Relaxed structures: MnNi2Sb

In MnNi2Sb, one Sb atom in 8 was replaced by Ge or Sn. All runs used one cell of 32 atoms, in which the atoms and the lattice relaxed.

Ge substituting for Sb in MnNi2Sb (Fm-3m), 1 in 8, spin-polarized, relaxed in PBEsol:
{"group": "Fm-3m", "cell": {"a": 11.876}, "sites": [["Ge", "4b", 0, 0, 0.5], ["Mn", "8c", 0.25, 0.25, 0.25], ["Mn", "24e", 0, 0, 0.2504], ["Ni", "32f", 0.1189, 0.1189, 0.3811], ["Ni", "32f", 0.1251, 0.1251, 0.1251], ["Sb", "4a", 0, 0, 0], ["Sb", "24d", 0, 0.25, 0.25]]}

Sn substituting for Sb in MnNi2Sb (Fm-3m), 1 in 8, spin-polarized, relaxed in PBEsol:
{"group": "Fm-3m", "cell": {"a": 11.934}, "sites": [["Mn", "8c", 0.25, 0.25, 0.25], ["Mn", "24e", 0, 0, 0.2519], ["Ni", "32f", 0.1248, 0.1248, 0.1248], ["Ni", "32f", 0.1265, 0.1265, 0.3735], ["Sb", "4a", 0, 0, 0], ["Sb", "24d", 0, 0.25, 0.25], ["Sn", "4b", 0, 0, 0.5]]}
